Relaxed structures: ZnFePO5

One point defect at a time was put into ZnFePO5: O vacancy (site 4 of 5); Fe vacancy (site 1 of 2); Fe interstitial. The perfect cell has 32 atoms. Its lattice was held, and the atoms relaxed.

A neutral O vacancy (site 4 of 5) in ZnFePO5 (P-1), 32-atom cell, spin-polarized, relaxed in r2SCAN:
31
Lattice="-7.3529 0.0003 -0.0594 0.3964 -4.0218 6.2192 0.3962 4.0216 6.2191" pbc="T T T"
O -6.308 0.03 0.384
Fe -4.373 0.156 1.361
P -2.158 1.081 2.658
O -5.331 0.635 2.904
Zn -0.86 -1.604 2.978
O -1.175 0.176 3.467
O -6.279 -1.945 3.674
O -2.81 2.122 3.681
Fe -5.857 -0.057 4.548
O -5.882 1.991 5.091
O -2.166 -2.08 5.231
O -4.025 -0.269 5.208
O -6.899 -0.682 5.94
P -6.742 2.891 6.012
Zn 0.024 -2.55 6.12
P -3.048 -1.143 6.056
O -3.11 3.406 6.101
Zn -3.319 1.546 6.189
O -2.2 0 6.693
O -3.853 -1.909 7.11
O -0.027 2.02 7.173
Fe -0.335 -0.088 7.624
O -0.818 -2.061 7.933
O -4.266 1.982 7.978
O -5.793 -0.032 8.48
O -1.14 0.652 9.149
P -4.958 1.14 9.059
Zn -4.551 -1.519 9.397
O -3.945 0.398 9.959
Fe -1.996 -0.023 10.665
O -0.073 -0.344 11.496

A neutral O vacancy (site 4 of 5) in ZnFePO5 (P-1), 32-atom cell, spin-polarized, relaxed in PBEsol (doubtful):
31
Lattice="-7.3334 0.0004 -0.1031 0.4331 -4.0429 6.1376 0.4327 4.0427 6.1375" pbc="T T T"
O -6.186 0.046 0.389
Fe -4.295 0.155 1.366
P -2.289 1.082 2.581
O -5.245 0.601 2.822
Zn -0.802 -1.651 2.9
O -1.417 0.055 3.33
O -6.265 -1.958 3.588
O -2.902 2.084 3.649
Fe -5.784 -0.087 4.476
O -5.721 2.015 4.988
O -2.107 -2.073 5.147
O -3.967 -0.251 5.125
O -6.824 -0.719 5.842
P -6.586 2.927 5.915
Zn 0.056 -2.584 6.009
P -2.965 -1.101 5.983
Zn -3.345 1.594 5.962
O -3.005 3.489 6.077
O -2.103 0.079 6.546
O -3.761 -1.844 7.069
O 0.1 2.016 7.097
Fe -0.301 -0.078 7.502
O -0.915 -2.121 7.774
O -4.216 1.958 7.793
O -5.738 -0.067 8.352
P -4.896 1.132 8.895
O -1.069 0.609 9.033
Zn -4.519 -1.516 9.187
O -3.876 0.423 9.825
Fe -1.978 0.061 10.523
O 0.084 -0.334 11.367

A neutral Fe interstitial in ZnFePO5 (P-1), 32-atom cell, spin-polarized, relaxed in r2SCAN:
{"group": "P-1", "cell": {"a": 7.353, "b": 7.417, "c": 7.417, "alpha": 65.67, "beta": 86.55, "gamma": 86.55}, "sites": [["Fe", "1a", 0, 0, 0], ["Fe", "1c", 0, 0.5, 0], ["Fe", "1h", 0.5, 0.5, 0.5], ["Fe", "2i", 0.2432, 0.7429, 0.7561], ["O", "2i", 0.0218, 0.1842, 0.6809], ["O", "2i", 0.03, 0.2657, 0.3133], ["O", "2i", 0.1138, 0.746, 0.0045], ["O", "2i", 0.2551, 0.414, 0.4378], ["O", "2i", 0.257, 0.0644, 0.0512], ["O", "2i", 0.2576, 0.4366, 0.9334], ["O", "2i", 0.2849, 0.0518, 0.5461], ["O", "2i", 0.3421, 0.7076, 0.5227], ["O", "2i", 0.4943, 0.2702, 0.7964], ["O", "2i", 0.4993, 0.7927, 0.844], ["P", "2i", 0.1426, 0.2293, 0.4925], ["P", "2i", 0.3738, 0.2454, 0.983], ["Zn", "2i", 0.2119, 0.694, 0.2629], ["Zn", "2i", 0.4591, 0.9383, 0.3467]]}

A neutral Fe interstitial in ZnFePO5 (P-1), 32-atom cell, spin-polarized, relaxed in PBEsol:
{"group": "P-1", "cell": {"a": 7.334, "b": 7.362, "c": 7.362, "alpha": 66.62, "beta": 85.95, "gamma": 85.96}, "sites": [["Fe", "1a", 0, 0, 0], ["Fe", "1c", 0, 0.5, 0], ["Fe", "1h", 0.5, 0.5, 0.5], ["Fe", "2i", 0.243, 0.7409, 0.7583], ["O", "2i", 0.0066, 0.1761, 0.6821], ["O", "2i", 0.0275, 0.2718, 0.3101], ["O", "2i", 0.1107, 0.7504, 0.9992], ["O", "2i", 0.244, 0.4164, 0.4536], ["O", "2i", 0.2584, 0.067, 0.0361], ["O", "2i", 0.2619, 0.4389, 0.9394], ["O", "2i", 0.2814, 0.0529, 0.5453], ["O", "2i", 0.3543, 0.7046, 0.5358], ["O", "2i", 0.4951, 0.7258, 0.2049], ["O", "2i", 0.4981, 0.8003, 0.8402], ["P", "2i", 0.1354, 0.2299, 0.495], ["P", "2i", 0.3766, 0.2447, 0.983], ["Zn", "2i", 0.2136, 0.6846, 0.255], ["Zn", "2i", 0.4637, 0.934, 0.3497]]}
